Relaxed structures: BaLaAlS4

In BaLaAlS4, one La atom in 4 was replaced by Sc, Zr or Gd. All runs used one cell of 28 atoms, in which the atoms and the lattice relaxed.

BaLaAlS4 (P21/m), relaxed in PBEsol (our DFT code):
{"group": "P2_1/m", "cell": {"a": 6.595, "b": 6.578, "c": 8.462, "beta": 107.98}, "sites": [["Al", "2e", 0.2748, 0.75, 0.1869], ["Ba", "2e", 0.2354, 0.25, 0.4334], ["La", "2e", 0.2745, 0.25, 0.9467], ["S", "2e", 0.0792, 0.75, 0.9202], ["S", "2e", 0.0795, 0.75, 0.3598], ["S", "4f", 0.4938, 0.5082, 0.765]]}

BaLaAlS4 (P21/m), relaxed in SG4 (VASP):
{"group": "P2_1/m", "cell": {"a": 6.558, "b": 6.558, "c": 8.468, "beta": 108.09}, "sites": [["Al", "2e", 0.2754, 0.75, 0.1868], ["Ba", "2e", 0.2366, 0.25, 0.4333], ["La", "2e", 0.2747, 0.25, 0.947], ["S", "2e", 0.0802, 0.75, 0.9201], ["S", "2e", 0.0807, 0.75, 0.3598], ["S", "4f", 0.4922, 0.5087, 0.7648]]}

BaLaAlS4 (P21/m), relaxed in HISS (our DFT code):
{"group": "P2_1/m", "cell": {"a": 6.689, "b": 6.686, "c": 8.516, "beta": 107.75}, "sites": [["Al", "2e", 0.272, 0.75, 0.1858], ["Ba", "2e", 0.2315, 0.25, 0.4325], ["La", "2e", 0.2752, 0.25, 0.9472], ["S", "2e", 0.0772, 0.75, 0.3549], ["S", "2e", 0.0782, 0.75, 0.9235], ["S", "4f", 0.4981, 0.0031, 0.2326]]}

Sc substituting for La in BaLaAlS4 (P21/m), 1 in 4, relaxed in PBEsol (our DFT code):
28
Lattice="3.9757 0 7.9733 -6.5374 6.585 0.0202 -6.5374 -6.585 0.0202" pbc="T T T"
La -1.942 -1.54 0.434
La -8.479 -1.752 0.455
S -6.909 1.646 0.595
S -7.334 -4.939 0.746
Al -5.229 -1.691 1.448
Al -5.229 4.984 1.448
S -3.924 0.106 1.707
S -3.924 3.186 1.707
S -3.766 -3.334 1.894
S -10.304 0.041 1.914
S -6.909 -1.66 2.914
S -0.371 -1.633 2.894
Ba -6.039 -4.939 3.525
Ba -6.141 1.646 3.47
Ba -3.013 -1.647 4.522
Ba -3.013 4.94 4.522
S -8.844 1.646 5.113
S -1.949 1.646 5.284
S -5.194 -0.04 6.148
S -5.194 3.332 6.148
S -5.462 -3.291 6.226
S 1.075 -0.001 6.206
Al -3.775 1.646 6.532
Al -3.978 -4.939 6.582
S -1.879 -2.013 7.311
S -1.879 5.305 7.311
La -7.233 1.646 7.57
Sc -0.549 1.646 7.568

Sc substituting for La in BaLaAlS4 (P21/m), 1 in 4, relaxed in SG4 (VASP):
28
Lattice="3.939 0 7.9645 -6.5037 6.5641 0.0335 -6.5037 -6.5641 0.0335" pbc="T T T"
La -1.931 -1.537 0.437
La -8.435 -1.745 0.47
S -6.885 1.641 0.61
S -7.298 -4.923 0.764
Al -5.199 -1.689 1.458
Al -5.199 4.971 1.458
S -3.899 0.107 1.72
S -3.899 3.175 1.72
S -3.738 -3.328 1.9
S -10.241 0.046 1.934
S -6.868 -1.658 2.93
S -0.364 -1.624 2.897
Ba -6.001 -4.923 3.539
Ba -6.112 1.641 3.479
Ba -3.019 -1.64 4.527
Ba -3.019 4.922 4.527
S -8.821 1.641 5.13
S -1.959 1.641 5.281
S -5.454 -3.277 6.237
S -5.192 -0.042 6.155
S 1.049 -0.005 6.203
S -5.192 3.324 6.155
Al -3.774 1.641 6.537
Al -3.973 -4.923 6.594
S -1.88 -2.002 7.313
S -1.88 5.284 7.313
La -7.211 1.641 7.585
Sc -0.564 1.641 7.568

Sc substituting for La in BaLaAlS4 (P21/m), 1 in 4, relaxed in r2SCAN (our DFT code):
28
Lattice="4.0464 0 8.0769 -6.6311 6.7181 0.0092 -6.6311 -6.7181 0.0092" pbc="T T T"
La -8.605 -1.788 0.437
La -1.974 -1.571 0.427
S -7.008 1.68 0.567
S -7.43 -5.039 0.709
Al -5.305 -1.72 1.456
Al -5.305 5.079 1.456
S -4.006 0.085 1.699
S -4.006 3.274 1.699
S -3.853 -3.369 1.906
S -10.485 0.01 1.915
S -7.003 -1.686 2.902
S -0.372 -1.673 2.893
Ba -6.142 -5.039 3.55
Ba -6.235 1.68 3.492
Ba -3.024 -1.686 4.585
Ba -3.024 5.045 4.585
S -8.962 1.68 5.2
S -1.976 1.68 5.37
S -5.221 -0.012 6.226
S -5.221 3.371 6.226
S -5.497 -3.384 6.302
S 1.134 0.025 6.292
Al -3.808 1.68 6.61
Al -4.026 -5.039 6.656
S -1.895 -2.032 7.427
S -1.895 5.391 7.427
La -7.323 1.68 7.657
Sc -0.556 1.68 7.666

Sc substituting for La in BaLaAlS4 (P21/m), 1 in 4, relaxed in HSE06 (our DFT code):
28
Lattice="4.0685 0 8.0762 -6.6355 6.7092 -0.0067 -6.6355 -6.7092 -0.0067" pbc="T T T"
La -8.615 -1.794 0.417
La -1.98 -1.56 0.423
S -6.991 1.677 0.556
S -7.438 -5.032 0.7
Al -5.321 -1.719 1.431
Al -5.321 5.073 1.431
S -4.017 0.083 1.671
S -4.017 3.272 1.671
S -3.865 -3.36 1.891
S -10.5 0.006 1.884
S -7.021 -1.678 2.87
S -0.385 -1.677 2.877
Ba -6.143 -5.032 3.529
Ba -6.221 1.677 3.468
Ba -3.013 -1.702 4.58
Ba -3.013 5.056 4.58
S -8.933 1.677 5.177
S -1.943 1.677 5.376
S -5.195 -0.011 6.218
S -5.195 3.366 6.218
S -5.471 -3.384 6.278
S 1.164 0.029 6.285
Al -3.996 -5.032 6.643
Al -3.781 1.677 6.606
S -1.89 -2.058 7.407
S -1.89 5.413 7.407
La -7.312 1.677 7.634
Sc -0.532 1.677 7.65

Sc substituting for La in BaLaAlS4 (P21/m), 1 in 4, relaxed in HISS (our DFT code):
28
Lattice="4.0594 0 8.0561 -6.6254 6.6906 -0.0043 -6.6254 -6.6906 -0.0043" pbc="T T T"
La -8.601 -1.787 0.419
La -1.976 -1.559 0.424
S -6.987 1.673 0.553
S -7.432 -5.018 0.69
Al -5.31 -1.712 1.435
Al -5.31 5.057 1.435
S -4.015 0.08 1.671
S -4.015 3.265 1.671
S -3.863 -3.348 1.89
S -10.488 0.002 1.886
S -7.005 -1.675 2.865
S -0.379 -1.67 2.869
Ba -6.144 -5.018 3.52
Ba -6.22 1.673 3.468
Ba -3.003 -1.695 4.569
Ba -3.003 5.04 4.569
S -8.927 1.673 5.169
S -1.947 1.673 5.369
S -5.186 -0.007 6.203
S -5.186 3.353 6.203
S -5.463 -3.377 6.263
S 1.162 0.032 6.268
Al -3.997 -5.018 6.621
Al -3.78 1.673 6.589
S -1.883 -2.044 7.398
S -1.883 5.39 7.398
La -7.302 1.673 7.617
Sc -0.538 1.673 7.632

Zr substituting for La in BaLaAlS4 (P21/m), 1 in 4, spin-polarized, relaxed in PBEsol (our DFT code):
28
Lattice="4.019 0 7.9603 -6.562 6.5617 -0.0028 -6.562 -6.5617 -0.0028" pbc="T T T"
La -8.512 -1.759 0.427
La -1.95 -1.522 0.43
S -6.914 1.64 0.567
S -7.368 -4.921 0.724
Al -5.255 -1.691 1.422
Al -5.255 4.972 1.422
S -3.938 0.112 1.695
S -3.938 3.169 1.695
S -3.786 -3.321 1.871
S -10.348 0.041 1.868
S -6.933 -1.647 2.885
S -0.371 -1.634 2.888
Ba -6.151 1.64 3.442
Ba -6.06 -4.921 3.49
Ba -3.022 -1.665 4.49
Ba -3.022 4.945 4.49
S -8.858 1.64 5.049
S -1.911 1.64 5.3
S -5.189 -0.045 6.108
S -5.189 3.326 6.108
S -5.456 -3.28 6.176
S 1.106 0 6.179
Al -3.953 -4.921 6.545
Al -3.776 1.64 6.5
S -1.85 -1.977 7.266
S -1.85 5.258 7.266
La -7.235 1.64 7.512
Zr -0.484 1.64 7.548

Zr substituting for La in BaLaAlS4 (P21/m), 1 in 4, spin-polarized, relaxed in r2SCAN (our DFT code):
28
Lattice="4.0815 0 8.0743 -6.6531 6.7072 -0.0084 -6.6531 -6.7072 -0.0084" pbc="T T T"
La -8.633 -1.791 0.415
La -1.98 -1.563 0.423
S -7.048 1.677 0.553
S -7.438 -5.03 0.694
Al -5.326 -1.718 1.444
Al -5.326 5.071 1.444
S -4.008 0.081 1.694
S -4.008 3.273 1.694
S -3.873 -3.364 1.889
S -10.526 0.011 1.881
S -7.027 -1.679 2.881
S -0.374 -1.675 2.889
Ba -6.16 -5.03 3.54
Ba -6.242 1.677 3.458
Ba -3.03 -1.698 4.567
Ba -3.03 5.052 4.567
S -8.974 1.677 5.169
S -1.969 1.677 5.362
S -5.226 -0.015 6.199
S -5.226 3.369 6.199
S -5.479 -3.372 6.264
S 1.174 0.018 6.272
Al -4.012 -5.03 6.646
Al -3.816 1.677 6.59
S -1.871 -1.988 7.406
S -1.871 5.342 7.406
La -7.323 1.677 7.62
Zr -0.524 1.677 7.643

Zr substituting for La in BaLaAlS4 (P21/m), 1 in 4, spin-polarized, relaxed in HSE06 (our DFT code):
28
Lattice="4.0938 0 8.0734 -6.6515 6.7064 -0.0194 -6.6515 -6.7064 -0.0194" pbc="T T T"
La -8.64 -1.801 0.399
La -1.988 -1.552 0.419
S -7.02 1.677 0.542
S -7.445 -5.03 0.686
Al -5.336 -1.72 1.425
Al -5.336 5.073 1.425
S -4.015 0.075 1.677
S -4.015 3.278 1.677
S -3.881 -3.361 1.881
S -10.532 0.008 1.862
S -7.043 -1.674 2.852
S -0.391 -1.679 2.872
Ba -6.225 1.677 3.432
Ba -6.169 -5.03 3.53
Ba -3.017 -1.715 4.568
Ba -3.017 5.068 4.568
S -8.932 1.677 5.156
S -1.945 1.677 5.369
S -5.448 -3.374 6.24
S -5.204 -0.014 6.199
S -5.204 3.367 6.199
S 1.204 0.02 6.259
Al -3.981 -5.03 6.63
Al -3.793 1.677 6.591
S -1.874 -2.031 7.394
S -1.874 5.384 7.394
La -7.31 1.677 7.608
Zr -0.496 1.677 7.63

Zr substituting for La in BaLaAlS4 (P21/m), 1 in 4, spin-polarized, relaxed in HISS (our DFT code):
28
Lattice="4.0829 0 8.0541 -6.6436 6.6927 -0.0143 -6.6436 -6.6927 -0.0143" pbc="T T T"
La -8.626 -1.784 0.406
La -1.982 -1.562 0.42
S -7.036 1.673 0.542
S -7.44 -5.019 0.677
Al -5.325 -1.715 1.432
Al -5.325 5.061 1.432
S -4.012 0.068 1.682
S -4.012 3.278 1.682
S -3.881 -3.352 1.884
S -10.525 0.005 1.869
S -7.027 -1.673 2.851
S -0.383 -1.674 2.865
Ba -6.225 1.673 3.435
Ba -6.17 -5.019 3.525
Ba -3.007 -1.702 4.56
Ba -3.007 5.049 4.56
S -8.929 1.673 5.153
S -1.964 1.673 5.354
S -5.439 -3.37 6.233
S -5.203 -0.01 6.186
S 1.205 0.024 6.248
S -5.203 3.356 6.186
Al -3.982 -5.019 6.609
Al -3.8 1.673 6.574
S -1.872 -2.019 7.39
S -1.872 5.365 7.39
La -7.307 1.673 7.597
Zr -0.513 1.673 7.616

Gd substituting for La in BaLaAlS4 (P21/m), 1 in 4, spin-polarized, relaxed in PBEsol (our DFT code):
28
Lattice="3.9952 0 8.0076 -6.5686 6.5787 0.0199 -6.5686 -6.5787 0.0199" pbc="T T T"
La -1.945 -1.594 0.434
La -8.514 -1.695 0.453
S -7.137 1.645 0.643
S -7.341 -4.934 0.696
Al -5.25 -1.673 1.491
Al -5.25 4.963 1.491
S -3.891 0.072 1.82
S -3.891 3.217 1.82
S -3.817 -3.343 1.903
S -10.386 0.053 1.922
S -6.962 -1.655 2.916
S -0.394 -1.634 2.896
Ba -6.114 -4.934 3.512
Ba -6.149 1.645 3.491
Ba -3.021 -1.647 4.547
Ba -3.021 4.937 4.547
S -8.798 1.645 5.146
S -2.076 1.645 5.211
S -5.373 -3.254 6.184
S -5.258 -0.045 6.165
S 1.195 -0.035 6.164
S -5.258 3.334 6.165
Al -3.939 -4.934 6.557
Al -3.847 1.645 6.55
S -1.862 -1.836 7.365
S -1.862 5.126 7.365
La -7.238 1.645 7.609
Gd -0.588 1.645 7.597

Gd substituting for La in BaLaAlS4 (P21/m), 1 in 4, spin-polarized, relaxed in r2SCAN (our DFT code):
28
Lattice="4.0684 0 8.1087 -6.6666 6.7161 0.0089 -6.6666 -6.7161 0.0089" pbc="T T T"
La -8.643 -1.727 0.437
La -1.976 -1.632 0.428
S -7.242 1.679 0.613
S -7.434 -5.037 0.662
Al -5.331 -1.704 1.496
Al -5.331 5.062 1.496
S -3.977 0.047 1.817
S -3.977 3.311 1.817
S -3.909 -3.382 1.908
S -10.576 0.024 1.917
S -7.058 -1.685 2.905
S -0.392 -1.673 2.897
Ba -6.22 -5.037 3.537
Ba -6.251 1.679 3.512
Ba -3.037 -1.683 4.604
Ba -3.037 5.041 4.604
S -8.922 1.679 5.228
S -2.105 1.679 5.298
S -5.291 -0.018 6.241
S -5.291 3.376 6.241
S -5.409 -3.351 6.263
S 1.258 -0.007 6.254
Al -3.983 -5.037 6.632
Al -3.887 1.679 6.625
S -1.885 -1.852 7.476
S -1.885 5.21 7.476
La -7.328 1.679 7.693
Gd -0.587 1.679 7.693

Gd substituting for La in BaLaAlS4 (P21/m), 1 in 4, spin-polarized, relaxed in HSE06 (our DFT code):
28
Lattice="4.0866 0 8.1061 -6.6697 6.708 -0.0044 -6.6697 -6.708 -0.0044" pbc="T T T"
La -8.65 -1.73 0.42
La -1.98 -1.624 0.425
S -7.228 1.677 0.605
S -7.437 -5.031 0.655
Al -5.344 -1.707 1.475
Al -5.344 5.061 1.475
S -3.986 0.041 1.799
S -3.986 3.313 1.799
S -3.916 -3.377 1.893
S -10.586 0.023 1.888
S -7.073 -1.683 2.879
S -0.403 -1.671 2.883
Ba -6.217 -5.031 3.517
Ba -6.242 1.677 3.492
Ba -3.029 -1.688 4.596
Ba -3.029 5.042 4.596
S -8.899 1.677 5.208
S -2.081 1.677 5.294
S -5.386 -3.348 6.244
S -5.27 -0.016 6.234
S 1.284 -0.006 6.249
S -5.27 3.37 6.234
Al -3.957 -5.031 6.622
Al -3.863 1.677 6.62
S -1.883 -1.875 7.456
S -1.883 5.229 7.456
La -7.319 1.677 7.67
Gd -0.563 1.677 7.679

Gd substituting for La in BaLaAlS4 (P21/m), 1 in 4, spin-polarized, relaxed in HISS (our DFT code):
28
Lattice="4.0773 0 8.0843 -6.6602 6.6893 -0.0015 -6.6602 -6.6893 -0.0015" pbc="T T T"
La -8.637 -1.724 0.424
La -1.977 -1.62 0.425
S -7.433 -5.017 0.647
S -7.224 1.672 0.599
Al -5.334 -1.701 1.479
Al -5.334 5.046 1.479
S -3.985 0.039 1.798
S -3.985 3.306 1.798
S -3.914 -3.364 1.894
S -10.574 0.019 1.892
S -7.057 -1.679 2.874
S -0.397 -1.666 2.875
Ba -6.218 -5.017 3.511
Ba -6.242 1.672 3.489
Ba -3.019 -1.681 4.585
Ba -3.019 5.026 4.585
S -8.894 1.672 5.2
S -2.087 1.672 5.285
S -5.379 -3.342 6.228
S -5.262 -0.013 6.217
S 1.282 -0.002 6.23
S -5.262 3.357 6.217
Al -3.958 -5.017 6.6
Al -3.864 1.672 6.6
S -1.877 -1.87 7.447
S -1.877 5.214 7.447
La -7.311 1.672 7.653
Gd -0.567 1.672 7.66
